Relaxed structures: Pt

Superlattices of Pt and Au were built with (001) interfaces. Each has n planes of Pt and then n of Au, and n was varied. Each stands free: its atoms and lattice relaxed, so the two kinds of layer share one in-plane lattice. The two pure crystals are given unstrained, in the same structure.

Pt (Fm-3m), relaxed in rSCAN (VASP):
{"group": "Fm-3m", "cell": {"a": 3.944}, "sites": [["Pt", "4a", 0, 0, 0]]}

PtAu (P4/mmm), 1 + 1 superlattice, relaxed in PBE (VASP):
{"group": "P4/mmm", "cell": {"a": 2.84, "c": 4.144}, "sites": [["Au", "1a", 0, 0, 0], ["Pt", "1d", 0.5, 0.5, 0.5]]}

PtAu (P4/mmm), 1 + 1 superlattice, relaxed in rSCAN (VASP):
{"group": "P4/mmm", "cell": {"a": 2.816, "c": 4.132}, "sites": [["Au", "1a", 0, 0, 0], ["Pt", "1d", 0.5, 0.5, 0.5]]}

PtAu (P4/mmm), 3 + 3 superlattice, relaxed in PBE (VASP):
{"group": "P4/mmm", "cell": {"a": 2.838, "c": 12.469}, "sites": [["Au", "1c", 0.5, 0.5, 0], ["Au", "2g", 0, 0, 0.1758], ["Pt", "1b", 0, 0, 0.5], ["Pt", "2h", 0.5, 0.5, 0.3436]]}

Au (Fm-3m), relaxed in WC (GPAW):
{"group": "Fm-3m", "cell": {"a": 4.115}, "sites": [["Au", "4a", 0, 0, 0]]}

Au (Fm-3m), relaxed in rSCAN (VASP):
{"group": "Fm-3m", "cell": {"a": 4.126}, "sites": [["Au", "4a", 0, 0, 0]]}
